K4Eu2SnBi4 (Cm)

The starting structure is that of K4Ba2SnBi4 (Cm), with Ba replaced by Eu.

Method
VASP relaxed the atoms and the lattice in PBE+U, with PBE PAW potentials (K_sv, Sn_d, Eu, Bi), a 520 eV cutoff, Gaussian smearing of 0.1 eV, U = 6 eV on Eu f and 3×3×3 k-points along the computed cell's own vectors. The spins are collinear and spin–orbit coupling is left out, so no moment has an orbital part. An atom's moment is the part within a sphere round it, so the atoms' moments needn't add up to the cell's. In a test, a search of spin orders like the one below ended with antiparallel spins for three in four known antiferromagnets, and with parallel ones for seven in eight ferromagnets.

Computing times, on virtual CPUs of a shared Intel Xeon server
Method | k-points | Work | Runs | Total CPU time
PBE+U (VASP) | 3×3×3 | 1 cell of 22 atoms, relaxed | 7 | 34 h
A total includes any relaxation, mostly from another method's geometry, and further runs for band edges, spin states, other properties or references, whose cells and meshes can differ.

The PBE+U formation energy is against the pure elements, each relaxed by the same method, and has no fitted corrections. In a test on known compounds, such values lay typically 0.05 eV per atom from measured enthalpies, and over 0.18 in one case of ten. It doesn't show whether the crystal is stable against other compounds.

Structure
The crystal is monoclinic (Cm). Its 22-atom cell in POSCAR format:
K4Eu2SnBi4
1.0
9.8918 -5.7218 -0.0625
9.8918 5.7218 -0.0625
-0.2167 0 8.0963
K Sn Eu Bi
8 2 4 8
Direct
0.5169 0.9611 0.6289
0.9611 0.5169 0.6289
0.1422 0.703 0.8236
0.703 0.1422 0.8236
0.1493 0.1493 0.8098
0.8591 0.2899 0.3324
0.2899 0.8591 0.3324
0.8507 0.8507 0.3766
0.335 0.335 0.5021
0.6644 0.6644 0.0009
0.5196 0.5196 0.6216
0.4879 0.0368 0.1264
0.0368 0.4879 0.1264
0.4865 0.4865 0.1238
0.8008 0.3809 0.8851
0.3809 0.8008 0.8851
0.8089 0.8089 0.9299
0.203 0.6127 0.375
0.6127 0.203 0.375
0.1973 0.1973 0.3516
0.3353 0.3353 0.8747
0.6593 0.6593 0.3634

Spin moments in μB, in the same order of atoms:
PBE+U: 0.00 0.00 0.00 0.00 0.00 0.00 0.00 0.00 0.00 0.00 6.76 6.76 −6.77 6.76 −0.02 −0.03 −0.01 −0.01 −0.03 −0.01 −0.02 −0.02

Results
Net spin moment of the 22-atom cell: PBE+U gives 13.99 μB
Formation energy: PBE+U gives −0.515 eV/atom
Volume: PBE+U gives 41.65 Å³ per atom

In PBE+U the state given has antiparallel spins that don't cancel, and a gap at the computed k-points. Its spins started with sizes of 7 μB on Eu. The crystal was first relaxed from a start with parallel spins, and two other patterns of signs were then tried at that geometry. The lower lay 2 meV per atom of Eu below the first state, so it was relaxed in its turn and is the one given. The first had parallel spins, with a net moment of 27.98 μB for this cell. So small a difference leaves the true order open. The relaxation kept the symmetry of the atoms and their starting spins. Any distortions of under 0.02 Å were then averaged out.